Relaxed structures: FeSi2

In FeSi2, one Si atom in 16 (site 1 of 2) was replaced by Sn, Pb or Bi. All runs used one cell of 24 atoms, in which the atoms and the lattice relaxed.

Sn substituting for Si (site 1 of 2) in FeSi2 (Cmce), 1 in 16, relaxed in r2SCAN:
24
Lattice="4.9834 -3.8846 -0.0105 4.9909 3.8942 0.0037 -0.0054 0.0143 7.847" pbc="T T T"
Fe 7.798 0.021 0.004
Fe 2.215 0.011 0.09
Si 3.714 1.767 0.409
Si 6.26 1.796 0.377
Fe 4.999 -2.376 1.478
Si 3.743 -0.348 1.783
Si 6.26 -0.287 1.773
Si 1.282 -0.34 2.148
Si 8.725 -0.324 2.13
Fe 4.986 1.518 2.437
Si 3.724 -2.123 3.53
Si 6.267 -2.076 3.465
Fe 2.87 -0.014 3.855
Fe 7.154 0 3.907
Si 6.278 2.076 4.225
Si 3.708 2.109 4.294
Fe 4.93 -1.432 5.38
Si 8.609 0.339 5.708
Sn 1.241 0.353 5.703
Si 3.775 0.357 6.078
Si 6.22 0.357 6.058
Fe 4.902 2.317 6.392
Si 3.708 -1.74 7.466
Si 6.264 -1.689 7.545

Sn substituting for Si (site 1 of 2) in FeSi2 (Cmce), 1 in 16, relaxed in PBEsol:
24
Lattice="4.9665 -3.8843 -0.0103 4.9754 3.8957 0.0041 -0.0049 0.0146 7.8327" pbc="T T T"
Fe 7.78 0.023 0.005
Fe 2.201 0.012 0.09
Si 3.7 1.767 0.415
Si 6.241 1.799 0.379
Fe 4.983 -2.383 1.473
Si 3.736 -0.353 1.777
Si 6.239 -0.286 1.768
Si 1.277 -0.342 2.147
Si 8.7 -0.325 2.13
Fe 4.969 1.512 2.434
Si 3.712 -2.126 3.52
Si 6.25 -2.077 3.453
Fe 2.868 -0.015 3.849
Fe 7.125 0.001 3.902
Si 6.26 2.079 4.222
Si 3.696 2.111 4.29
Fe 4.915 -1.425 5.369
Si 8.582 0.343 5.696
Sn 1.234 0.356 5.689
Si 3.761 0.362 6.07
Si 6.197 0.363 6.051
Fe 4.884 2.326 6.382
Si 3.695 -1.739 7.447
Si 6.245 -1.686 7.525

Sn substituting for Si (site 1 of 2) in FeSi2 (Cmce), 1 in 16, relaxed in HSE06:
24
Lattice="4.9654 -3.8557 -0.0111 4.9722 3.8644 0.0008 -0.0081 0.0119 7.8207" pbc="T T T"
Fe 7.778 0.021 0.003
Fe 2.193 0.011 0.088
Si 3.697 1.752 0.415
Si 6.238 1.782 0.382
Fe 4.978 -2.359 1.448
Si 3.724 -0.343 1.776
Si 6.239 -0.281 1.766
Si 1.28 -0.334 2.14
Si 8.689 -0.319 2.118
Fe 4.968 1.504 2.451
Si 6.247 -2.06 3.442
Si 3.708 -2.107 3.508
Fe 2.867 -0.013 3.841
Fe 7.117 0 3.891
Si 6.256 2.057 4.219
Si 3.693 2.092 4.288
Fe 4.914 -1.422 5.335
Sn 1.236 0.346 5.679
Si 8.573 0.331 5.689
Si 6.198 0.346 6.035
Si 3.755 0.346 6.054
Fe 4.882 2.3 6.394
Si 3.689 -1.731 7.432
Si 6.242 -1.682 7.512

Pb substituting for Si (site 1 of 2) in FeSi2 (Cmce), 1 in 16, relaxed in r2SCAN:
24
Lattice="5.0081 -3.8948 -0.0145 5.0166 3.9055 0.0024 -0.0096 0.0171 7.8809" pbc="T T T"
Fe 7.834 0.027 0.003
Fe 2.239 0.011 0.117
Si 3.734 1.771 0.414
Si 6.289 1.806 0.376
Fe 5.025 -2.381 1.483
Si 3.767 -0.352 1.79
Si 6.294 -0.272 1.778
Si 8.772 -0.321 2.132
Si 1.293 -0.339 2.156
Fe 5.008 1.524 2.442
Si 3.749 -2.129 3.543
Si 6.3 -2.071 3.455
Fe 2.897 -0.018 3.847
Fe 7.191 -0.004 3.916
Si 6.32 2.067 4.205
Si 3.729 2.11 4.305
Fe 4.933 -1.414 5.396
Si 8.618 0.334 5.731
Pb 1.238 0.351 5.733
Si 3.806 0.361 6.107
Si 6.24 0.362 6.079
Fe 4.899 2.304 6.429
Si 3.723 -1.74 7.498
Si 6.294 -1.672 7.608

Pb substituting for Si (site 1 of 2) in FeSi2 (Cmce), 1 in 16, relaxed in PBEsol:
24
Lattice="4.9903 -3.894 -0.0148 5.0007 3.9072 0.0032 -0.0092 0.0182 7.8642" pbc="T T T"
Fe 7.814 0.029 0.005
Fe 2.226 0.013 0.116
Si 3.718 1.773 0.421
Si 6.269 1.81 0.377
Fe 5.009 -2.388 1.478
Si 3.76 -0.357 1.783
Si 6.272 -0.269 1.773
Si 8.746 -0.321 2.131
Si 1.287 -0.34 2.155
Fe 4.99 1.52 2.438
Si 6.282 -2.07 3.443
Si 3.738 -2.132 3.533
Fe 2.894 -0.018 3.84
Fe 7.161 -0.003 3.911
Si 6.302 2.07 4.199
Si 3.718 2.111 4.301
Fe 4.917 -1.405 5.385
Si 8.59 0.338 5.718
Pb 1.23 0.354 5.716
Si 3.79 0.368 6.099
Si 6.214 0.371 6.07
Fe 4.879 2.314 6.418
Si 3.71 -1.739 7.476
Si 6.273 -1.668 7.583

Pb substituting for Si (site 1 of 2) in FeSi2 (Cmce), 1 in 16, relaxed in HSE06:
24
Lattice="4.9894 -3.8634 -0.015 4.9975 3.8736 -0.0015 -0.013 0.0136 7.854" pbc="T T T"
Fe 7.813 0.026 0.001
Fe 2.214 0.012 0.114
Si 3.716 1.755 0.42
Si 6.267 1.79 0.38
Fe 5.004 -2.361 1.452
Si 3.747 -0.346 1.782
Si 6.271 -0.266 1.77
Si 1.289 -0.333 2.148
Si 8.734 -0.316 2.119
Fe 4.99 1.51 2.456
Si 6.28 -2.056 3.434
Si 3.732 -2.111 3.52
Fe 2.893 -0.015 3.835
Fe 7.152 -0.003 3.898
Si 6.297 2.049 4.199
Si 3.714 2.092 4.298
Fe 4.917 -1.407 5.347
Pb 1.233 0.343 5.708
Si 8.584 0.327 5.711
Si 3.784 0.347 6.082
Si 6.217 0.35 6.053
Fe 4.878 2.284 6.432
Si 3.703 -1.732 7.463
Si 6.271 -1.666 7.572

Bi substituting for Si (site 1 of 2) in FeSi2 (Cmce), 1 in 16, spin-polarized, relaxed in r2SCAN:
24
Lattice="5.0171 -3.8641 0.0087 5.0694 3.9307 0.0632 0.0566 0.0548 7.9002" pbc="T T T"
Fe 2.312 0.067 0.173
Si 6.343 1.882 0.393
Si 3.806 1.811 0.463
Fe 5.069 -2.335 1.526
Si 3.823 -0.307 1.839
Si 6.356 -0.196 1.84
Si 1.319 -0.327 2.175
Si 8.84 -0.249 2.195
Fe 5.065 1.579 2.496
Si 6.346 -2.021 3.496
Si 3.781 -2.101 3.576
Fe 2.916 0.006 3.901
Fe 7.254 0.046 3.977
Si 3.773 2.142 4.344
Si 6.369 2.109 4.264
Fe 5 -1.4 5.423
Bi 1.299 0.354 5.838
Si 8.693 0.401 5.791
Si 3.893 0.389 6.144
Si 6.321 0.404 6.14
Fe 4.953 2.338 6.434
Si 3.814 -1.684 7.559
Si 6.435 -1.581 7.729
Fe 7.934 0.13 7.951

Bi substituting for Si (site 1 of 2) in FeSi2 (Cmce), 1 in 16, spin-polarized, relaxed in PBEsol:
24
Lattice="4.9973 -3.8595 0.0075 5.0582 3.9374 0.0672 0.0588 0.0602 7.8755" pbc="T T T"
Fe 2.312 0.08 0.174
Si 6.322 1.901 0.388
Si 3.793 1.819 0.468
Fe 5.06 -2.336 1.524
Si 3.822 -0.309 1.834
Si 6.34 -0.185 1.831
Si 1.317 -0.328 2.171
Si 8.818 -0.235 2.188
Fe 5.049 1.58 2.486
Si 6.331 -2.013 3.485
Si 3.773 -2.1 3.564
Fe 2.914 0.008 3.896
Fe 7.228 0.057 3.968
Si 3.762 2.147 4.334
Si 6.35 2.118 4.258
Fe 4.991 -1.386 5.412
Bi 1.288 0.35 5.824
Si 8.667 0.416 5.773
Si 3.879 0.399 6.136
Si 6.295 0.421 6.125
Fe 4.927 2.35 6.414
Si 3.808 -1.679 7.535
Si 6.413 -1.567 7.69
Fe 7.914 0.148 7.927
